Relaxed structures: Fe6AlGe

In Fe6AlGe, the spins of the Fe atoms were started parallel, alternating in sign from one plane of Fe to the next, or absent. Indices refer to the conventional cell of the ordered crystal (P-6m2). The atoms, the lattice and the sizes of the moments relaxed in each state.

Fe6AlGe (P-6m2), spins ferromagnetic, relaxed in optPBE-vdW (VASP):
{"group": "P-6m2", "cell": {"a": 5.165, "c": 4.197}, "sites": [["Al", "1a", 0, 0, 0], ["Fe", "3j", 0.5063, 0.0126, 0], ["Fe", "3k", 0.3445, 0.1723, 0.5], ["Ge", "1d", "1/3", "2/3", 0.5]]}

Fe6AlGe (P-6m2), spins ferromagnetic, relaxed in r2SCAN (GPAW):
{"group": "P-6m2", "cell": {"a": 5.189, "c": 4.24}, "sites": [["Al", "1a", 0, 0, 0], ["Fe", "3j", 0.5063, 0.0126, 0], ["Fe", "3k", 0.347, 0.1735, 0.5], ["Ge", "1d", "1/3", "2/3", 0.5]]}

Fe6AlGe (P-6m2), spins alternating (0001) planes, relaxed in PBEsol (our DFT code):
{"group": "P-6m2", "cell": {"a": 4.961, "c": 4.182}, "sites": [["Al", "1a", 0, 0, 0], ["Fe", "3j", 0.5026, 0.0052, 0], ["Fe", "3k", 0.3366, 0.1683, 0.5], ["Ge", "1d", "1/3", "2/3", 0.5]]}

Fe6AlGe (P-6m2), spins alternating (0001) planes, relaxed in optPBE-vdW (VASP):
{"group": "P-6m2", "cell": {"a": 5.056, "c": 4.266}, "sites": [["Al", "1a", 0, 0, 0], ["Fe", "3j", 0.503, 0.006, 0], ["Fe", "3k", 0.3366, 0.1683, 0.5], ["Ge", "1d", "1/3", "2/3", 0.5]]}

Fe6AlGe (P-6m2), spins alternating (0001) planes, relaxed in r2SCAN (GPAW):
{"group": "P-6m2", "cell": {"a": 5.114, "c": 4.361}, "sites": [["Al", "1a", 0, 0, 0], ["Fe", "3j", 0.5017, 0.0034, 0], ["Fe", "3k", 0.3327, 0.1663, 0.5], ["Ge", "1d", "1/3", "2/3", 0.5]]}

Fe6AlGe (P-6m2), no spin, relaxed in PBEsol (our DFT code):
{"group": "P-6m2", "cell": {"a": 4.992, "c": 3.984}, "sites": [["Al", "1a", 0, 0, 0], ["Fe", "3j", 0.5016, 0.0032, 0], ["Fe", "3k", 0.3344, 0.1672, 0.5], ["Ge", "1d", "1/3", "2/3", 0.5]]}

Fe6AlGe (P-6m2), no spin, relaxed in optPBE-vdW (VASP):
{"group": "P-6m2", "cell": {"a": 5.068, "c": 4.044}, "sites": [["Al", "1a", 0, 0, 0], ["Fe", "3j", 0.5017, 0.0035, 0], ["Fe", "3k", 0.3339, 0.1669, 0.5], ["Ge", "1d", "1/3", "2/3", 0.5]]}

Fe6AlGe (P-6m2), no spin, relaxed in r2SCAN (GPAW):
{"group": "P-6m2", "cell": {"a": 5.025, "c": 4.01}, "sites": [["Al", "1a", 0, 0, 0], ["Fe", "3j", 0.5012, 0.0024, 0], ["Fe", "3k", 0.3338, 0.1669, 0.5], ["Ge", "1d", "1/3", "2/3", 0.5]]}
